Relaxed structures: Mg2WO5

In Mg2WO5, every W atom was replaced by Mo or Te. Each began in the structure of Mg2WO5, and the atoms and the lattice relaxed within its symmetry.

Mg2WO5 (Cmcm), relaxed in PBEsol (GPAW):
{"group": "Cmcm", "cell": {"a": 3.805, "b": 10.111, "c": 10.023}, "sites": [["Mg", "8f", 0, 0.1429, 0.5571], ["O", "4c", 0, 0.2868, 0.75], ["O", "8f", 0, 0.0438, 0.1243], ["O", "8f", 0, 0.2987, 0.0951], ["W", "4c", 0, 0.1766, 0.25]]}

Mg2WO5 (Cmcm), relaxed in WC (SIESTA):
{"group": "Cmcm", "cell": {"a": 3.82, "b": 10.217, "c": 10.073}, "sites": [["Mg", "8f", 0, 0.1432, 0.5577], ["O", "4c", 0, 0.2876, 0.75], ["O", "8f", 0, 0.0434, 0.1242], ["O", "8f", 0, 0.2969, 0.0958], ["W", "4c", 0, 0.1755, 0.25]]}

Mg2MoO5 (Cmcm), relaxed in PBEsol (GPAW):
{"group": "Cmcm", "cell": {"a": 3.818, "b": 10.036, "c": 9.919}, "sites": [["Mg", "8f", 0, 0.1449, 0.5598], ["Mo", "4c", 0, 0.1788, 0.25], ["O", "4c", 0, 0.2813, 0.75], ["O", "8f", 0, 0.0453, 0.1252], ["O", "8f", 0, 0.3003, 0.0933]]}

Mg2MoO5 (Cmcm), relaxed in WC (SIESTA):
{"group": "Cmcm", "cell": {"a": 3.835, "b": 10.155, "c": 9.98}, "sites": [["Mg", "8f", 0, 0.1448, 0.5601], ["Mo", "4c", 0, 0.178, 0.25], ["O", "4c", 0, 0.2819, 0.75], ["O", "8f", 0, 0.0449, 0.1249], ["O", "8f", 0, 0.2986, 0.0938]]}
